Relaxed structures: CsHgF3

Biaxial strain was applied to CsHgF3 in the (001) plane. Positive strain is tensile. The atoms and the rest of the lattice relaxed, so that the only stress is the imposed one.

CsHgF3 (Pm-3m), -1.2% biaxial strain in the (001) plane, relaxed in PBEsol (VASP):
{"group": "P4/mmm", "cell": {"a": 4.524, "c": 4.625}, "sites": [["Cs", "1a", 0, 0, 0], ["F", "1c", 0.5, 0.5, 0], ["F", "2e", 0, 0.5, 0.5], ["Hg", "1d", 0.5, 0.5, 0.5]]}

CsHgF3 (Pm-3m), +1.2% biaxial strain in the (001) plane, relaxed in PBEsol (VASP):
{"group": "P4/mmm", "cell": {"a": 4.634, "c": 4.536}, "sites": [["Cs", "1a", 0, 0, 0], ["F", "1c", 0.5, 0.5, 0], ["F", "2e", 0, 0.5, 0.5], ["Hg", "1d", 0.5, 0.5, 0.5]]}

CsHgF3 (Pm-3m), +2.4% biaxial strain in the (001) plane, relaxed in PBEsol (VASP):
{"group": "P4/mmm", "cell": {"a": 4.689, "c": 4.498}, "sites": [["Cs", "1a", 0, 0, 0], ["F", "1c", 0.5, 0.5, 0], ["F", "2e", 0, 0.5, 0.5], ["Hg", "1d", 0.5, 0.5, 0.5]]}

CsHgF3 (Pm-3m), +2.4% biaxial strain in the (001) plane, other dimensions held, relaxed in PBEsol (VASP):
{"group": "P4/mmm", "cell": {"a": 4.689, "c": 4.579}, "sites": [["Cs", "1a", 0, 0, 0], ["F", "1c", 0.5, 0.5, 0], ["F", "2e", 0, 0.5, 0.5], ["Hg", "1d", 0.5, 0.5, 0.5]]}
